Relaxed structures: CuInI4

In CuInI4, every Cu atom was replaced by Li, Ag or Au. Each began in the structure of CuInI4, and the atoms and the lattice relaxed within its symmetry.

CuInI4 (P-3m1), unstable to distortion according to a learned potential, relaxed in PBE+D3(BJ) (Quantum ESPRESSO):
{"group": "P-3m1", "cell": {"a": 4.084, "c": 26.084}, "sites": [["Cu", "1a", 0, 0, 0], ["Cu", "1b", 0, 0, 0.5], ["I", "2c", 0, 0, 0.3238], ["I", "2d", "1/3", "2/3", 0.0581], ["I", "2d", "1/3", "2/3", 0.5583], ["I", "2d", "1/3", "2/3", 0.8254], ["In", "2d", "1/3", "2/3", 0.2493]]}
